Relaxed structures: TiMoN2

Films of TiMoN2 with (10-10) faces were cut to different thicknesses. Each has the bulk's composition, and bare surfaces. The in-plane lattice was held at the bulk's, and all atoms relaxed.

The (10-10) surface of TiMoN2 (P-3m1), 4.9 Å film, relaxed in LDA (Quantum ESPRESSO):
8
Lattice="2.8134 0 0 0 5.495 0 0 0 17.0563" pbc="T T F"
N 0 4.143 6.724
Ti 1.407 5.375 7.241
Mo 1.407 2.781 7.443
N 0 1.297 7.958
N 1.407 4.198 9.098
Mo 0 2.714 9.613
Ti 0 0.12 9.815
N 1.407 1.352 10.333

The (10-10) surface of TiMoN2 (P-3m1), 7.3 Å film, relaxed in LDA (Quantum ESPRESSO):
12
Lattice="2.8134 0 0 0 5.495 0 0 0 19.4901" pbc="T T F"
N 0 4.112 6.714
Ti 1.407 5.38 7.257
Mo 1.407 2.785 7.422
N 0 1.302 8.044
N 1.407 4.19 8.956
Ti 0 0 9.745
Mo 0 2.748 9.745
N 1.407 1.305 10.534
N 0 4.193 11.446
Mo 1.407 2.71 12.068
Ti 1.407 0.115 12.233
N 0 1.383 12.776

The (10-10) surface of TiMoN2 (P-3m1), 9.7 Å film, relaxed in LDA (Quantum ESPRESSO):
16
Lattice="2.8134 0 0 0 5.495 0 0 0 21.9239" pbc="T T F"
N 0 4.093 6.7
Ti 1.407 5.348 7.233
Mo 1.407 2.769 7.465
N 0 1.286 7.975
N 1.407 4.206 8.963
Mo 0 2.743 9.685
Ti 0 0.016 9.758
N 1.407 1.36 10.567
N 0 4.135 11.356
Mo 1.407 2.752 12.239
Ti 1.407 5.479 12.166
N 0 1.289 12.961
N 1.407 4.209 13.949
Mo 0 2.726 14.459
Ti 0 0.147 14.691
N 1.407 1.402 15.224

The (10-10) surface of TiMoN2 (P-3m1), 12.2 Å film, relaxed in LDA (Quantum ESPRESSO):
20
Lattice="2.8134 0 0 0 5.495 0 0 0 24.3577" pbc="T T F"
N 0 4.081 6.708
Ti 1.407 5.343 7.238
Mo 1.407 2.765 7.468
N 0 1.283 7.976
N 1.407 4.202 8.957
Mo 0 2.741 9.722
Ti 0 0.01 9.751
N 1.407 1.33 10.549
N 0 4.156 11.352
Ti 1.407 0 12.179
Mo 1.407 2.748 12.179
N 0 1.339 13.006
N 1.407 4.165 13.809
Mo 0 2.754 14.636
Ti 0 5.485 14.607
N 1.407 1.293 15.401
N 0 4.212 16.382
Mo 1.407 2.73 16.89
Ti 1.407 0.152 17.119
N 0 1.414 17.65
